Relaxed structures: ReFe3

Films of ReFe3 with (0001) faces were cut to different thicknesses. Each has the bulk's composition, and bare surfaces. The in-plane lattice was held at the bulk's, and all atoms relaxed.

ReFe3 (P63/mmc), relaxed in PBE (VASP):
{"group": "P6_3/mmc", "cell": {"a": 5.083, "c": 4.048}, "sites": [["Fe", "6h", 0.1627, 0.3254, 0.25], ["Re", "2d", "1/3", "2/3", 0.75]]}

The (0001) surface of ReFe3 (P63/mmc), 4.0 Å film, spin-polarized, relaxed in PBE (VASP):
8
Lattice="5.0826 0 0 -2.5413 4.4017 0 0 0 15.0242" pbc="T T F"
Fe 1.27 0.733 6.554
Fe 3.812 0.733 6.554
Re 0 2.934 6.58
Fe 2.541 2.935 6.554
Re 2.541 1.467 8.444
Fe 0 1.467 8.47
Fe -1.271 3.668 8.47
Fe 1.271 3.668 8.47

The (0001) surface of ReFe3 (P63/mmc), 6.1 Å film, spin-polarized, relaxed in PBE (VASP) (doubtful):
12
Lattice="5.0826 0 0 -2.5413 4.4017 0 0 0 17.0483" pbc="T T F"
Fe 1.271 0.734 6.449
Fe 3.812 0.734 6.449
Fe 2.541 2.934 6.449
Re 0 2.934 6.579
Fe 0 1.449 8.524
Re 2.541 1.467 8.524
Fe -1.287 3.677 8.524
Fe 1.287 3.677 8.524
Re 0 2.934 10.469
Fe 1.271 0.734 10.6
Fe 3.812 0.734 10.6
Fe 2.541 2.934 10.6

The (0001) surface of ReFe3 (P63/mmc), 8.1 Å film, spin-polarized, relaxed in PBE (VASP):
16
Lattice="5.0826 0 0 -2.5413 4.4017 0 0 0 19.0725" pbc="T T F"
Fe 1.265 0.73 6.487
Fe 3.818 0.73 6.487
Fe 2.541 2.941 6.487
Re 0 2.934 6.603
Fe 0 1.423 8.516
Re 2.541 1.467 8.496
Fe -1.309 3.69 8.516
Fe 1.309 3.69 8.516
Fe 1.232 0.711 10.556
Fe 3.851 0.711 10.556
Re 0 2.934 10.577
Fe 2.541 2.979 10.556
Re 2.541 1.467 12.469
Fe 0 1.46 12.585
Fe -1.277 3.672 12.585
Fe 1.277 3.672 12.585
